Tetragonal CaCu2GaAl from first principles

CaCu2GaAl was built from CaZn2GaAl (I-4m2) by replacing Zn by Cu.

Structure relaxed by r2SCAN in a DFT program. Relaxed separately: the hybrid HSE06.

Computing times, on virtual CPUs of a shared AMD EPYC server
Method | k-points | One run
r2SCAN | 9×9×9 | 74 s on 1 CPU
r2SCAN+SOC | 9×9×9 | 1.8 min on 1 CPU
HSE06 | 7×7×7 | 56 s on 4 CPUs
One run is the wall time to compute the 5-atom cell from scratch, at fixed geometry with those k-points, plus any analysis of its bands, orbitals and charges, which differs between methods.

The plasma energy is the unscreened one, from the bands' slopes on the Fermi surface, which was sampled on a fine grid of its own, and not on the k-mesh. It is not the plasmon's energy, which is shifted by transitions between bands. Among metals that have been measured, Drude fits to optical data mostly come within 10% of such values for simple and noble metals. They are up to about 40% lower for transition metals and their compounds, and lower still for strongly correlated ones. The mean over directions is a root mean square. The resistivity is only the part that phonons cause in a perfect, ordered crystal, by the Boltzmann equation with harmonic phonons and no thermal expansion. In tests, half of 74 compounds measured 1.1 to 2 times r2SCAN's value, or 1.2 to 2.1 times PBEsol's, in part from their defects. A quarter measured more, carbides often several times as much, and a few about a third less than was computed. The mean over directions is the inverse of the mean conductivity, and is near a polycrystal's value. HSE06 tends to make a metal's bands too wide and its moments too large, so a GGA is often nearer to measurement.

The crystal is tetragonal (I-4m2). Its primitive cell in extended XYZ format, in Å:
5
Lattice="-4.0794 0 0 0 4.0794 0 2.0397 -2.0397 -5.2682" pbc="T T T"
Al -2.04 0 -2.634
Ca 0 0 0
Cu -2.04 2.04 -1.227
Cu 0 0 -4.042
Ga 0 2.04 -2.634

Method | Formation energy (eV/atom) | Volume per atom (Å³) | Resistivity from phonons at 300 K (mean over directions), in μΩ cm | Drude plasma energy (mean over directions), in eV
r2SCAN | −0.296 | 17.53 | 10.2 | 6.71
HSE06 | −0.265 | 18.06 | n/a | n/a

It has no band gap in r2SCAN. It has none in HSE06 either.

At 0 K, r2SCAN finds no imaginary vibration in a supercell of 320 atoms.